Relaxed structures: Hf3CoPd2Ge3

Shear strain was applied to Hf3CoPd2Ge3 between [010] and [100]. The strain is the decrease of the right angle between them, in hundredths of a radian. Indices refer to the conventional cell of the ordered crystal (Amm2). On the hexagonal axes of the simpler crystal in which Co and Pd aren't told apart, [010] is of the type <10-10> and [100] is of the type <0001>. Only the atoms relaxed in the strained cells.

Hf3CoPd2Ge3 (Amm2), +0.75% shear strain between [010] and [100], relaxed in PBE:
{"group": "C2", "cell": {"a": 11.782, "b": 6.539, "c": 3.863, "beta": 90.43}, "sites": [["Co", "2b", 0, 0.2575, 0.5], ["Ge", "2a", 0, 0.0301, 0], ["Ge", "4c", 0.1613, 0.4901, 0.5002], ["Hf", "2a", 0, 0.5719, 0], ["Hf", "4c", 0.2105, 0.2027, 0.9992], ["Pd", "4c", 0.1259, 0.8775, 0.5]]}

Hf3CoPd2Ge3 (Amm2), +1.5% shear strain between [010] and [100], relaxed in PBE:
{"group": "C2", "cell": {"a": 11.782, "b": 6.539, "c": 3.863, "beta": 90.86}, "sites": [["Co", "2b", 0, 0.2575, 0.5], ["Ge", "2a", 0, 0.0302, 0], ["Ge", "4c", 0.1613, 0.4901, 0.5003], ["Hf", "2a", 0, 0.5719, 0], ["Hf", "4c", 0.2105, 0.2027, 0.9984], ["Pd", "4c", 0.1259, 0.8774, 0.5]]}

Hf3CoPd2Ge3 (Amm2), +2.25% shear strain between [010] and [100], relaxed in PBE:
{"group": "C2", "cell": {"a": 11.782, "b": 6.539, "c": 3.863, "beta": 91.29}, "sites": [["Co", "2b", 0, 0.2575, 0.5], ["Ge", "2a", 0, 0.0303, 0], ["Ge", "4c", 0.1614, 0.49, 0.5005], ["Hf", "2a", 0, 0.572, 0], ["Hf", "4c", 0.2105, 0.2027, 0.9977], ["Pd", "4c", 0.1259, 0.8774, 0.5]]}
